Orthorhombic SmFeSn from first principles

The starting structure is that of DyPtGa (Pnma), with Dy replaced by Sm, Pt replaced by Fe, and Ga replaced by Sn.

Method
VASP relaxed the atoms and the lattice in PBE, with PBE PAW potentials (Fe_pv, Sn_d, Sm_3), a 520 eV cutoff, Gaussian smearing of 0.1 eV and 4×6×4 k-points along the computed cell's own vectors. The spins are collinear and spin–orbit coupling is left out, so no moment has an orbital part. An atom's moment is the part within a sphere round it, so the atoms' moments needn't add up to the cell's. In a test, such moments on V to Ni lay typically 0.2 to 0.4 μB from measured ordered moments. In a test, a search of spin orders like the one below ended with antiparallel spins for three in four known antiferromagnets, and with parallel ones for seven in eight ferromagnets.

Computing times, on virtual CPUs of a shared server
Method | k-points | Work | Runs | Total CPU time
PBE (VASP) | 4×6×4 | 1 cell of 12 atoms, relaxed | 9 | 10 h
A total includes any relaxation, mostly from another method's geometry, and further runs for band edges, spin states, other properties or references, whose cells and meshes can differ.

The 4f electrons of Sm are frozen in the core, as in Sm³⁺, so no computed moment includes theirs. By Hund's rules the free ion has 0.71 μB, from spin and orbit together, and a crystal's field can lower that. The PBE formation energy is against the pure elements, each relaxed by the same method, and has no fitted corrections. In a test on known compounds, such values lay typically 0.05 eV per atom from measured enthalpies, and over 0.18 in one case of ten. It doesn't show whether the crystal is stable against other compounds.

Structure
The crystal is orthorhombic (Pnma). Its 12-atom cell in fractional coordinates:
a, b, c = 7.569, 4.666, 7.537 Å; α, β, γ = 90°, 90°, 90°
Fe 0.1541 0.25 0.5672
Fe 0.6541 0.25 0.9328
Fe 0.8459 0.75 0.4328
Fe 0.3459 0.75 0.0672
Sn 0.2981 0.25 0.896
Sn 0.7981 0.25 0.604
Sn 0.7019 0.75 0.104
Sn 0.2019 0.75 0.396
Sm 0.9802 0.25 0.1988
Sm 0.4802 0.25 0.3012
Sm 0.0198 0.75 0.8012
Sm 0.5198 0.75 0.6988

Spin moments in μB, without the 4f electrons of Sm, in the same order of atoms:
PBE: 2.26 2.26 −2.26 −2.26 −0.01 −0.01 0.01 0.01 0.03 0.03 −0.03 −0.03

Results
Net spin moment of the 12-atom cell, without the 4f electrons of Sm: PBE gives 0.00 μB
Formation energy: PBE gives −0.326 eV/atom
Volume: PBE gives 22.18 Å³ per atom

In PBE the state given has antiparallel spins that cancel, and no gap or one of under 0.1 eV. Its spins started with sizes of 3 μB on Fe. The crystal was first relaxed from a start with parallel spins, and two other patterns of signs were then tried at that geometry. The lower lay 45 meV per atom of Fe below the first state, so it was relaxed in its turn and is the one given. The first had parallel spins, with a net moment of 8.93 μB for this cell. An order that wasn't tried may lie lower. The relaxation kept the symmetry of the atoms and their starting spins. Any distortions of under 0.02 Å were then averaged out.